Crystal record: InAlO2 (P4/mmm)

This crystal was built from AuAlO2 (P4mm; itself made from PbO by substitution) by replacing Au by In.

Method
VASP relaxed the cell in PBE+D3(BJ), with PBE PAW potentials (O, Al, In_d), a 520 eV cutoff, Gaussian smearing of 0.1 eV.

Computing times, on virtual CPUs of a shared server
Method | k-points | One run
PBE+D3(BJ) (VASP) | 11×11×10 | 2 min on 1 CPU
r2SCAN+D4 (VASP) | 11×11×10 | 4.7 min on 2 CPUs
One run is the wall time to compute the 4-atom cell from scratch, at fixed geometry with those k-points, plus any analysis of its bands, orbitals and charges, which differs between methods.

A machine-learned potential finds that this structure, once disturbed, distorts and gains at least 411 meV per atom. The density of states is a broadened average over interpolated bands, and can be 20% or more from the value at the Fermi level itself. The Fermi velocity is from interpolated bands, which at times puts it 10 to 20% too low.

Structure
{"space_group": "P4/mmm (No. 123)", "abc_angstrom": [3.64, 3.64, 4.301], "angles": [90, 90, 90], "sites": [["O", "2f", 0, 0.5, 0], ["Al", "1c", 0.5, 0.5, 0], ["In", "1b", 0, 0, 0.5]]}

Properties
Method | Formation energy (eV/atom) | Volume per atom (Å³) | Density of states at E_F (states/eV per atom) | Mean Fermi velocity (10⁵ m/s)
PBE+D3(BJ) | −1.531 | 14.25 | 0.24 | 3.3

It has no band gap in PBE+D3(BJ), and the states at the Fermi level are mainly O p and In s.